Relaxed structures: Pt6AgSn

One point defect at a time was put into Pt6AgSn: Pt-on-Sn antisite; Pt vacancy (next to 4 Ag and 8 Pt); N interstitial. The perfect cell has 32 atoms. Its lattice was held, and the atoms relaxed.

A neutral Pt-on-Sn antisite in Pt6AgSn (P4/mmm), 32-atom cell, relaxed in r2SCAN:
{"group": "I4/mmm", "cell": {"a": 8.02, "c": 15.879}, "sites": [["Ag", "4d", 0, 0.5, 0.25], ["Ag", "4e", 0, 0, 0.2498], ["Pt", "2b", 0, 0, 0.5], ["Pt", "8f", 0.25, 0.25, 0.25], ["Pt", "8h", 0.2489, 0.2489, 0.5], ["Pt", "16n", 0, 0.2483, 0.3757], ["Pt", "16n", 0, 0.251, 0.1248], ["Sn", "2a", 0, 0, 0], ["Sn", "4c", 0, 0.5, 0]]}

A neutral Pt-on-Sn antisite in Pt6AgSn (P4/mmm), 32-atom cell, relaxed in PBEsol:
{"group": "I4/mmm", "cell": {"a": 7.961, "c": 15.833}, "sites": [["Ag", "4d", 0, 0.5, 0.25], ["Ag", "4e", 0, 0, 0.2496], ["Pt", "2b", 0, 0, 0.5], ["Pt", "8f", 0.25, 0.25, 0.25], ["Pt", "8h", 0.2485, 0.2485, 0.5], ["Pt", "16n", 0, 0.2479, 0.3752], ["Pt", "16n", 0, 0.251, 0.1252], ["Sn", "2a", 0, 0, 0], ["Sn", "4c", 0, 0.5, 0]]}

A neutral Pt vacancy (next to 4 Ag and 8 Pt) in Pt6AgSn (P4/mmm), 32-atom cell, relaxed in r2SCAN:
{"group": "I4/mmm", "cell": {"a": 8.02, "c": 15.879}, "sites": [["Ag", "8h", 0.2363, 0.2363, 0], ["Pt", "2b", 0, 0, 0.5], ["Pt", "4c", 0, 0.5, 0], ["Pt", "4d", 0, 0.5, 0.25], ["Pt", "4e", 0, 0, 0.2538], ["Pt", "16n", 0, 0.2478, 0.1279], ["Pt", "16n", 0, 0.2506, 0.3781], ["Sn", "8f", 0.25, 0.25, 0.25]]}

A neutral Pt vacancy (next to 4 Ag and 8 Pt) in Pt6AgSn (P4/mmm), 32-atom cell, relaxed in PBEsol:
{"group": "I4/mmm", "cell": {"a": 7.961, "c": 15.833}, "sites": [["Ag", "8h", 0.2374, 0.2374, 0], ["Pt", "2b", 0, 0, 0.5], ["Pt", "4c", 0, 0.5, 0], ["Pt", "4d", 0, 0.5, 0.25], ["Pt", "4e", 0, 0, 0.2531], ["Pt", "16n", 0, 0.2481, 0.1269], ["Pt", "16n", 0, 0.2504, 0.3784], ["Sn", "8f", 0.25, 0.25, 0.25]]}

A neutral N interstitial in Pt6AgSn (P4/mmm), 32-atom cell, relaxed in r2SCAN:
33
Lattice="0 8.0199 0 -8.0199 0 0 4.01 -4.01 7.9393" pbc="T T T"
Ag -1.984 1.998 0.024
Pt -7.95 3.94 0.037
Pt -3.99 3.981 0.032
Ag -6.008 5.994 0.024
Pt -7.991 8 0.032
Ag -6.009 1.999 0.05
Ag -1.834 5.844 0.121
Pt -4.098 0.088 0.199
Pt -1.976 -0.032 2.011
Pt 0.022 1.952 2.008
Pt -5.961 3.988 2.008
Pt -3.978 5.986 2.011
Pt -6.036 -0.02 2.06
Pt -3.99 2.026 2.06
Pt -1.937 3.939 2.057
Pt 0.071 5.947 2.057
Sn -5.975 -1.991 3.972
Pt -3.959 -0.051 3.99
Pt -0.029 -0.08 3.981
Sn -5.959 1.949 3.96
Sn -2.019 1.965 3.972
Pt 0.098 3.912 4.009
Pt -3.93 4.039 3.981
Sn -1.948 5.958 3.993
Pt 2.022 -0.026 5.941
Pt -0.094 1.837 5.884
Pt -3.984 1.988 5.941
Pt 2.172 4.104 5.884
Pt -3.945 -1.996 5.991
Pt 0.02 -2.028 5.996
Pt -2.014 -0.065 5.991
Pt -1.982 3.99 5.996
N 0.941 3.069 6.938

A neutral N interstitial in Pt6AgSn (P4/mmm), 32-atom cell, relaxed in PBEsol:
33
Lattice="0 7.9611 0 -7.9611 0 0 3.9805 -3.9805 7.9166" pbc="T T T"
Ag -1.966 1.975 0.025
Pt -7.896 3.916 0.037
Pt -3.957 3.948 0.032
Ag -5.956 5.947 0.025
Pt -7.928 7.937 0.032
Ag -5.969 1.988 0.054
Ag -1.829 5.81 0.115
Pt -4.072 0.091 0.194
Pt -5.991 -0.019 2.047
Pt -1.962 -0.032 1.995
Pt 0.022 1.941 1.999
Pt -3.961 2.011 2.047
Pt -1.927 3.913 2.036
Pt -5.922 3.958 1.999
Pt -3.948 5.942 1.995
Pt 0.068 5.908 2.036
Sn -5.932 -1.978 3.958
Pt -0.023 -0.08 3.969
Pt -3.931 -0.05 3.98
Sn -5.917 1.936 3.959
Sn -2.003 1.951 3.958
Pt 0.087 3.894 3.999
Pt -3.901 4.003 3.969
Sn -1.933 5.914 3.98
Pt 2.01 -0.03 5.939
Pt -0.094 1.82 5.869
Pt -3.95 1.971 5.939
Pt 2.16 4.075 5.869
Pt -3.914 -1.982 5.98
Pt 0.021 -2.014 5.991
Pt -1.998 -0.067 5.98
Pt -1.967 3.96 5.991
N 0.937 3.044 6.918
